Cd5Al2 (C2/c)

Cd5Al2 was modelled from Ag5Al2 (C2/c) by replacing Ag by Cd.

r2SCAN: meta-GGA DFT (VASP), gave the structure
PBEsol: plane-wave DFT (GPAW), relaxed for itself

Computing times, on virtual CPUs of a shared AMD EPYC server
Method | k-points | One run
r2SCAN (VASP) | 7×7×4 | not given
PBEsol (GPAW) | 7×7×4 | 5.3 min on 8 CPUs
One run is the wall time to compute the 14-atom cell from scratch, at fixed geometry with those k-points, plus any analysis of its bands, orbitals and charges, which differs between methods.

The density of states is a broadened average over interpolated bands, and can be 20% or more from the value at the Fermi level itself.

Property | Method and value
Formation energy (eV/atom) | r2SCAN gives 0.152, PBEsol gives 0.112
Volume per atom (Å³) | r2SCAN gives 20.81, PBEsol gives 20.02
Density of states within 0.4 eV of E_F (states/eV per atom) | r2SCAN gives 0.33, PBEsol gives 0.34

It has no band gap in r2SCAN, and the states at the Fermi level are mainly Cd s and Cd p. The machine-learned potential PET-OMAD-S has no result, as it relaxes the crystal to another structure.

In r2SCAN it is unstable against its elements.

{"space_group": "C2/c (No. 15)", "abc_angstrom": [13.628, 5.24, 8.174], "angles": [90, 93.5, 90], "sites": [["Al", "8f", 0.4346, 0.1626, 0.1089], ["Cd", "4e", 0, 0.1736, 0.25], ["Cd", "8f", 0.1372, 0.1707, 0.5418], ["Cd", "8f", 0.2172, 0.3333, 0.17]]}